Computed properties of BaPb4S5 (Immm)

BaPb4S5 was derived from BaPb4Se5 (Immm) by replacing Se by S.

How was it computed?
Structure relaxed by HSE06 in the program VASP. Also run on that structure: the hybrid sX-LDA (VASP). Relaxed separately: r2SCAN (VASP) and the machine-learned potential PET-MAD-S 1.6.

Computing times, on virtual CPUs of a shared Intel Xeon server
Method | k-points | One run
HSE06 (VASP) | 3×3×3 | 12 min on 16 CPUs
r2SCAN (VASP) | 5×5×5 | 3.4 min on 6 CPUs
sX-LDA (VASP) | 3×3×3 | 8 min on 16 CPUs
PET-MAD-S 1.6 | n/a | under 1 s on 1 CPU
One run is the wall time to compute the 10-atom cell from scratch, at fixed geometry with those k-points, plus any analysis of its bands, orbitals and charges, which differs between methods. Semilocal runs correct the energies, forces and stresses of HSE06 (VASP) for a coarse k-mesh, and a single run's time leaves them out.

Spin-orbit coupling is left out of the properties listed below, though the crystal holds Pb. The formation energy's elemental references include the S8 molecule. sX-LDA is the LDA with full exact exchange under Thomas-Fermi (exponential) screening. This is VASP's form of it, with one range for all crystals, so its errors needn't be those of other published forms. sX-LDA typically makes a semiconductor's gap 0.5 eV too narrow. The HSE06 k-mesh is coarse, which can put its gap about 0.1 eV off.

What does the calculation predict?
Band gap (eV): HSE06 gives 1.62, r2SCAN gives 1.39, sX-LDA gives 1.26
Formation energy (eV/atom): HSE06 gives −0.894, r2SCAN gives −1.020, PET-MAD-S 1.6 gives −1.052
Volume per atom (Å³): HSE06 gives 27.76, r2SCAN gives 27.91, PET-MAD-S 1.6 gives 28.05
Harmonic-mean electron mass (m_e): r2SCAN gives 0.355

In HSE06 the gap is nearly direct.

What is known of its stability?
At 0 K, PET-MAD-S 1.6 finds it unstable, with imaginary vibration at the zone centre (down to 40i cm⁻¹).

Where are the atoms?
{"space_group": "Immm (No. 71)", "abc_angstrom": [4.271, 6.059, 21.457], "angles": [90, 90, 90], "sites": [["S", "2d", 0, 0.5, 0], ["S", "4j", 0.5, 0, 0.1068], ["S", "4j", 0, 0.5, 0.1978], ["Ba", "2a", 0, 0, 0], ["Pb", "4i", 0, 0, 0.2018], ["Pb", "4i", 0, 0, 0.3976]]}

Ba has 6 S at 3.03 to 3.13 Å; Pb has 6 S at 2.95 to 3.06 Å.